Relaxed structures from a DFT study of H on Se's site in InSe (R3m)

They can include metastable forms and reference structures, such as a clean host or a free molecule. Learned potentials proposed many of the starting structures, and made any amorphous part.

A periodic cell (HIn24Se23, atomic moments summing to 0.5 μB), relaxed in r2SCAN+rVV10:
48
Lattice="-8.0384 2.3205 -8.4174 -2.0096 -8.1217 -8.4174 -10.048 1.1602 8.4174" pbc="T T T"
In -10.076 -5.812 -14.035
Se -10.097 -3.48 -12.792
Se -9.994 -5.806 -9.779
Se -6.023 -5.798 -9.723
Se -12.046 -2.338 -9.668
Se -8.037 -2.301 -9.717
In -11.971 -4.677 -8.424
In -16.054 -4.627 -8.412
In -8.022 -4.629 -8.446
In -14.063 -1.173 -8.414
In -10.036 -1.152 -8.415
In -8.042 2.314 -8.407
In -8.087 -4.498 -5.651
In -6.009 -1.1 -5.678
In -11.784 -4.914 -5.622
In -16.017 -4.633 -5.623
In -4.082 -4.645 -5.644
In -14.051 -1.187 -5.62
In -10.074 -1.147 -5.628
H -9.765 -5.026 -5.009
Se -14.208 1.238 -4.465
Se -13.992 -5.818 -4.366
Se -6.134 -5.772 -4.376
Se -12.014 -2.464 -4.418
Se -16.071 -2.317 -4.353
Se -4.071 -2.332 -4.36
Se -8.004 -2.206 -4.362
Se -10.114 1.178 -4.362
Se -6.002 1.193 -4.366
Se -12.047 -4.653 -1.272
Se -8.038 -4.639 -1.291
Se -14.056 -1.153 -1.3
Se -10.082 -1.17 -1.296
Se -6.011 -1.18 -1.28
Se -2.007 -1.159 -1.281
Se -16.062 2.369 -1.291
Se -12.024 2.323 -1.241
In -16.068 0.024 -0.051
In -8.045 0.009 -0.082
In -14.073 -3.475 -0.024
In -10.04 -3.482 -0.009
In -12.068 -0.007 0.017
In -4.012 0.012 -0.015
In -8.275 0.121 2.74
In -10.063 -3.512 2.777
In -12.095 -0.026 2.811
In -4.09 0.027 2.767
Se -10.108 -1.218 4.089
